Computed properties of Hf3ZrSn2C2 (P3m1)

Hf3ZrSn2C2 was built from Hf3ZrIn2C2 (P3m1) by replacing In by Sn.

Method
We optimised the atoms and lattice with plane-wave r2SCAN in our DFT code, keeping the symmetry. For comparison we relaxed it with PBEsol (our DFT code).

Computing times, on virtual CPUs of a shared AMD EPYC server
Method | k-points | One run
r2SCAN (our DFT code) | 12×12×3 | 99 s on 1 CPU
PBEsol (our DFT code) | 12×12×3 | 58 s on 1 CPU
MS-B86bl (VASP) | 12×12×3 | not given
SCAN (GPAW) | 12×12×3 | not given
HSE06 (our DFT code) | 10×10×3 | 48 s on 8 CPUs
One run is the wall time to compute the 8-atom cell from scratch, at fixed geometry with those k-points, plus any analysis of its bands, orbitals and charges, which differs between methods.

The formation energy's elemental references include diamond-cubic C. The resistivity is only the part that phonons cause in a perfect, ordered crystal, by the Boltzmann equation with harmonic phonons and no thermal expansion. In tests, half of 74 compounds measured 1.1 to 2 times r2SCAN's value, or 1.2 to 2.1 times PBEsol's, in part from their defects. A quarter measured more, carbides often several times as much, and a few about a third less than was computed. Spin-orbit coupling is left out, and can matter with Hf: in tests with Ta, W, Re, Ir and Pt, leaving it out put the resistivity 4 to 36% low. The mean over directions is the inverse of the mean conductivity, and is near a polycrystal's value.

Structure
The crystal is trigonal, P3m1 (No. 156), with a = 3.347 Å, c = 14.436 Å. Its sites are C 1c (2/3, 1/3, 0.4164), 1c (2/3, 1/3, 0.9215); Zr 1b (1/3, 2/3, 0.8324); Sn 1a (0, 0, 0.6655), 1b (1/3, 2/3, 0.1681); Hf 1a (0, 0, 0.0038), 1a (0, 0, 0.3321), 1b (1/3, 2/3, 0.5010).

Stability
At 0 K, r2SCAN finds no imaginary vibration in a supercell of 400 atoms.

Properties
Method | Formation energy (eV/atom) | Volume per atom (Å³) | Resistivity from phonons at 300 K (mean over directions), in μΩ cm | Bulk modulus (GPa)
r2SCAN | −0.876 | 17.51 | 17.2 | n/a
PBEsol | −0.863 | 17.11 | 16.9 | 146

It has no band gap in r2SCAN, and the states at the Fermi level are mainly Hf d and Zr d. It has none in HSE06 either.